Relaxed structures: UCu2Ge2

In UCu2Ge2, every Cu atom was replaced by Zn, Ag or Au. Each began in the structure of UCu2Ge2, and the atoms and the lattice relaxed within its symmetry.

UCu2Ge2 (I4/mmm), spin-polarized, relaxed in PBEsol (our DFT code):
{"group": "I4/mmm", "cell": {"a": 3.972, "c": 10.281}, "sites": [["Cu", "4d", 0, 0.5, 0.25], ["Ge", "4e", 0, 0, 0.3807], ["U", "2a", 0, 0, 0]]}

UCu2Ge2 (I4/mmm), spin-polarized, relaxed in r2SCAN (VASP):
{"group": "I4/mmm", "cell": {"a": 4.063, "c": 10.327}, "sites": [["Cu", "4d", 0, 0.5, 0.25], ["Ge", "4e", 0, 0, 0.3786], ["U", "2a", 0, 0, 0]]}

UZn2Ge2 (I4/mmm), spin-polarized, relaxed in r2SCAN (VASP):
{"group": "I4/mmm", "cell": {"a": 3.989, "c": 11.637}, "sites": [["Ge", "4e", 0, 0, 0.3876], ["U", "2a", 0, 0, 0], ["Zn", "4d", 0, 0.5, 0.25]]}

UAg2Ge2 (I4/mmm), spin-polarized, relaxed in r2SCAN (VASP):
{"group": "I4/mmm", "cell": {"a": 4.204, "c": 11.305}, "sites": [["Ag", "4d", 0, 0.5, 0.25], ["Ge", "4e", 0, 0, 0.3922], ["U", "2a", 0, 0, 0]]}

UAu2Ge2 (I4/mmm), spin-polarized, not the ground state, unstable to distortion according to a learned potential, relaxed in r2SCAN (VASP):
{"group": "I4/mmm", "cell": {"a": 4.342, "c": 10.609}, "sites": [["Au", "4d", 0, 0.5, 0.25], ["Ge", "4e", 0, 0, 0.3866], ["U", "2a", 0, 0, 0]]}
